Relaxed structures: HfZrAs4

Biaxial strain was applied to HfZrAs4 in the (100) plane. Positive strain is tensile. Indices refer to the conventional cell of the ordered crystal (Pmn21). The atoms and the rest of the lattice relaxed, so that the only stress is the imposed one.

HfZrAs4 (Pmn21), -3% biaxial strain in the (100) plane, relaxed in LDA (Quantum ESPRESSO):
{"group": "Pmn2_1", "cell": {"a": 3.734, "b": 6.513, "c": 8.634}, "sites": [["As", "2a", 0, 0.1262, 0.0394], ["As", "2a", 0, 0.1672, 0.6468], ["As", "2a", 0, 0.6292, 0.46], ["As", "2a", 0, 0.6707, 0.8539], ["Hf", "2a", 0, 0.0212, 0.3368], ["Zr", "2a", 0, 0.5196, 0.1631]]}

HfZrAs4 (Pmn21), -1.5% biaxial strain in the (100) plane, relaxed in LDA (Quantum ESPRESSO):
{"group": "Pmn2_1", "cell": {"a": 3.684, "b": 6.613, "c": 8.768}, "sites": [["As", "2a", 0, 0.1269, 0.0412], ["As", "2a", 0, 0.1675, 0.6467], ["As", "2a", 0, 0.6298, 0.4581], ["As", "2a", 0, 0.6712, 0.8542], ["Hf", "2a", 0, 0.0213, 0.3372], ["Zr", "2a", 0, 0.5197, 0.1627]]}

HfZrAs4 (Pmn21), +1.5% biaxial strain in the (100) plane, relaxed in LDA (Quantum ESPRESSO):
{"group": "Pmn2_1", "cell": {"a": 3.598, "b": 6.815, "c": 9.035}, "sites": [["As", "2a", 0, 0.1274, 0.0433], ["As", "2a", 0, 0.168, 0.6481], ["As", "2a", 0, 0.6303, 0.4557], ["As", "2a", 0, 0.672, 0.8531], ["Hf", "2a", 0, 0.0214, 0.338], ["Zr", "2a", 0, 0.5198, 0.1618]]}

HfZrAs4 (Pmn21), +3% biaxial strain in the (100) plane, relaxed in LDA (Quantum ESPRESSO):
{"group": "Pmn2_1", "cell": {"a": 3.563, "b": 6.915, "c": 9.168}, "sites": [["As", "2a", 0, 0.1275, 0.0438], ["As", "2a", 0, 0.1683, 0.6493], ["As", "2a", 0, 0.6304, 0.455], ["As", "2a", 0, 0.6724, 0.8521], ["Hf", "2a", 0, 0.0213, 0.3383], ["Zr", "2a", 0, 0.5197, 0.1614]]}

HfZrAs4 (Pmn21), +3% biaxial strain in the (100) plane, other dimensions held, relaxed in LDA (Quantum ESPRESSO):
{"group": "Pmn2_1", "cell": {"a": 3.639, "b": 6.915, "c": 9.168}, "sites": [["As", "2a", 0, 0.1281, 0.043], ["As", "2a", 0, 0.1677, 0.6495], ["As", "2a", 0, 0.6312, 0.4558], ["As", "2a", 0, 0.6721, 0.8519], ["Hf", "2a", 0, 0.0221, 0.3383], ["Zr", "2a", 0, 0.5203, 0.1615]]}
